Relaxed structures from a DFT study of interstitial Ru in BAs (F-43m)

They can include metastable forms and reference structures, such as a clean host or a free molecule. Learned potentials proposed many of the starting structures, and made any amorphous part.

A periodic cell (As27B27Ru, charge +4), relaxed in DD-RSH-CAM:
55
Lattice="-7.1767 0 7.1767 0 7.1767 7.1767 -7.1767 7.1767 0" pbc="T T T"
B -0.011 0.009 0.001
B -2.382 2.381 0.005
B -4.816 4.814 0.004
B -2.376 0.026 2.358
B -4.792 2.407 2.402
B -0.029 2.368 2.358
B -7.168 4.828 2.357
B -2.407 4.788 2.402
B -4.822 7.17 2.358
As -3.599 3.597 3.611
As -5.991 5.989 3.619
As -8.384 8.383 3.618
B -4.819 0.027 4.82
B -7.173 2.378 4.819
B -2.408 2.407 4.795
B -4.79 4.787 4.795
B -0.026 4.817 4.82
B -9.476 4.9 4.814
B -7.187 7.185 4.777
B -2.379 7.169 4.819
B -4.899 9.474 4.818
As -5.991 3.602 5.998
As -3.605 5.989 5.998
As -10.77 8.383 5.999
As -8.384 10.769 6
As -8.339 6.026 6.096
As -6.037 8.342 6.097
B -4.829 2.366 7.159
B -7.167 4.774 7.208
B -2.369 4.829 7.159
B -9.597 7.203 7.205
B -4.778 7.168 7.205
B -7.207 9.596 7.208
As -10.775 10.772 8.223
As -8.39 3.602 8.395
As -10.772 5.979 8.395
As -6.004 6.006 8.413
As -13.178 8.37 8.372
As -8.372 8.364 8.412
As -3.604 8.392 8.394
As -5.984 10.77 8.394
As -8.373 13.178 8.371
B -4.809 4.784 9.49
B -9.559 9.588 9.496
B -7.187 7.186 9.617
Ru -10.78 10.778 10.71
As -8.39 5.982 10.789
As -10.858 8.251 10.849
As -5.984 8.39 10.789
As -13.298 10.701 10.836
As -8.256 10.843 10.83
As -10.692 13.302 10.849
As -8.379 8.376 13.172
As -13.173 13.173 13.172
As -10.779 10.771 13.272

A periodic cell (As27B27Ru, charge +3, net moment 1 μB), relaxed in DD-RSH-CAM:
55
Lattice="-7.1767 0 7.1767 0 7.1767 7.1767 -7.1767 7.1767 0" pbc="T T T"
B -0.011 0.01 0.01
B -2.381 2.381 0.014
B -4.817 4.816 0.015
B -2.374 0.03 2.369
B -4.792 2.406 2.41
B -0.03 2.37 2.37
B -7.167 4.826 2.369
B -2.407 4.789 2.411
B -4.824 7.167 2.372
As -3.599 3.597 3.606
As -5.992 5.989 3.614
As -8.383 8.381 3.615
B -4.818 0.027 4.819
B -7.173 2.379 4.819
B -2.407 2.406 4.798
B -4.791 4.789 4.798
B -0.026 4.817 4.82
B -9.489 4.886 4.826
B -7.189 7.184 4.79
B -2.381 7.168 4.819
B -4.884 9.485 4.831
As -5.992 3.602 5.995
As -3.605 5.989 5.994
As -10.769 8.381 5.995
As -8.383 10.769 5.995
As -8.344 6.022 6.073
As -6.032 8.344 6.071
B -4.826 2.369 7.164
B -7.175 4.774 7.206
B -2.373 4.825 7.164
B -9.596 7.195 7.205
B -4.779 7.175 7.204
B -7.199 9.595 7.205
As -10.774 10.772 8.236
As -8.388 3.6 8.393
As -10.774 5.983 8.394
As -6.002 6.003 8.401
As -13.175 8.373 8.375
As -8.373 8.368 8.4
As -3.602 8.389 8.392
As -5.987 10.771 8.393
As -8.376 13.175 8.374
B -4.815 4.81 9.504
B -9.559 9.559 9.509
B -7.187 7.186 9.613
Ru -10.78 10.783 10.727
As -8.388 5.984 10.783
As -10.83 8.26 10.822
As -5.987 8.388 10.783
As -13.288 10.72 10.821
As -8.265 10.825 10.814
As -10.716 13.293 10.826
As -8.379 8.376 13.171
As -13.173 13.174 13.171
As -10.781 10.771 13.271
